Relaxed structures: Sc8P3S4

One point defect at a time was put into Sc8P3S4: S vacancy (site 2 of 3); Sc vacancy (next to 1 P and 4 S). The perfect cell has 30 atoms. Its lattice was held, and the atoms relaxed.

A neutral S vacancy (site 2 of 3) in Sc8P3S4 (C2/m), 30-atom cell, relaxed in r2SCAN:
{"group": "C2/m", "cell": {"a": 10.447, "b": 10.436, "c": 10.424, "beta": 90.15}, "sites": [["P", "4i", 0.249, 0.5, 0.751], ["P", "8j", 0.0002, 0.2511, 0.2492], ["S", "2c", 0, 0, 0.5], ["S", "4e", 0.25, 0.25, 0], ["S", "4f", 0.25, 0.25, 0.5], ["S", "4i", 0.2497, 0.5, 0.2496], ["Sc", "4g", 0, 0.2493, 0], ["Sc", "4h", 0, 0.248, 0.5], ["Sc", "4i", 0.0013, 0.5, 0.7533], ["Sc", "4i", 0.0019, 0, 0.2515], ["Sc", "4i", 0.2468, 0, 0.4974], ["Sc", "4i", 0.247, 0, 0.0018], ["Sc", "8j", 0.2499, 0.2533, 0.7512]]}

A neutral S vacancy (site 2 of 3) in Sc8P3S4 (C2/m), 30-atom cell, relaxed in PBEsol:
{"group": "C2/m", "cell": {"a": 10.323, "b": 10.314, "c": 10.306, "beta": 90.11}, "sites": [["P", "4i", 0.2491, 0.5, 0.7509], ["P", "8j", 0.0001, 0.251, 0.2493], ["S", "2c", 0, 0, 0.5], ["S", "4e", 0.25, 0.25, 0], ["S", "4f", 0.25, 0.25, 0.5], ["S", "4i", 0.2496, 0.5, 0.2496], ["Sc", "4g", 0, 0.249, 0], ["Sc", "4h", 0, 0.2472, 0.5], ["Sc", "4i", 0.0008, 0.5, 0.7549], ["Sc", "4i", 0.0011, 0, 0.2518], ["Sc", "4i", 0.2459, 0, 0.4983], ["Sc", "4i", 0.2469, 0, 0.0013], ["Sc", "8j", 0.25, 0.2522, 0.7511]]}

A neutral Sc vacancy (next to 1 P and 4 S) in Sc8P3S4 (C2/m), 30-atom cell, relaxed in r2SCAN:
29
Lattice="-0.0108 -5.2182 -5.2235 -0.0108 5.2182 -5.2235 10.4237 0 0.0054" pbc="T T T"
Sc 0.018 0 -7.881
Sc 2.586 -2.567 -7.844
S 2.587 0 -7.778
Sc 5.157 0 -7.833
Sc 2.586 2.567 -7.844
Sc 0.016 -2.667 -5.23
S 2.592 -2.595 -5.237
Sc 5.166 -2.601 -5.222
S 7.806 -2.606 -5.224
Sc 2.619 0 -5.177
P 5.207 0 -5.223
Sc 7.781 0 -5.195
S 10.403 0 -5.227
S 2.592 2.595 -5.237
Sc 5.166 2.601 -5.222
S 7.806 2.606 -5.224
Sc 0.016 2.667 -5.23
P -0.002 -2.608 -2.619
P 5.197 -2.607 -2.611
Sc 7.809 -2.57 -2.612
Sc 5.218 0 -2.61
S 7.811 0 -2.611
Sc 10.402 0 -2.578
P -0.002 2.608 -2.619
P 5.197 2.607 -2.611
Sc 7.809 2.57 -2.612
P 0.026 0 -0.011
S 5.245 0 -0.001
Sc 7.849 0 -0.015

A neutral Sc vacancy (next to 1 P and 4 S) in Sc8P3S4 (C2/m), 30-atom cell, relaxed in PBEsol:
29
Lattice="-0.009 -5.1571 -5.1617 -0.009 5.1571 -5.1617 10.3056 0 0.0021" pbc="T T T"
Sc 2.558 -2.536 -7.75
Sc 0.015 0 -7.779
Sc 2.558 2.536 -7.75
S 2.56 0 -7.71
Sc 5.106 0 -7.745
Sc 0.012 -2.622 -5.168
S 2.564 -2.582 -5.177
Sc 5.113 -2.575 -5.161
S 7.718 -2.578 -5.161
P 5.146 0 -5.16
S 10.29 0 -5.167
Sc 0.012 2.622 -5.168
S 2.564 2.582 -5.177
Sc 5.113 2.575 -5.161
S 7.718 2.578 -5.161
Sc 2.583 0 -5.144
Sc 7.702 0 -5.124
P -0.004 -2.578 -2.588
P 5.139 -2.577 -2.581
Sc 7.721 -2.541 -2.58
Sc 5.169 0 -2.57
S 7.722 0 -2.576
Sc 10.274 0 -2.557
Sc 7.721 2.541 -2.58
P -0.004 2.578 -2.588
P 5.139 2.577 -2.581
P 0.054 0 -0.012
S 5.17 0 -0.001
Sc 7.762 0 -0.019
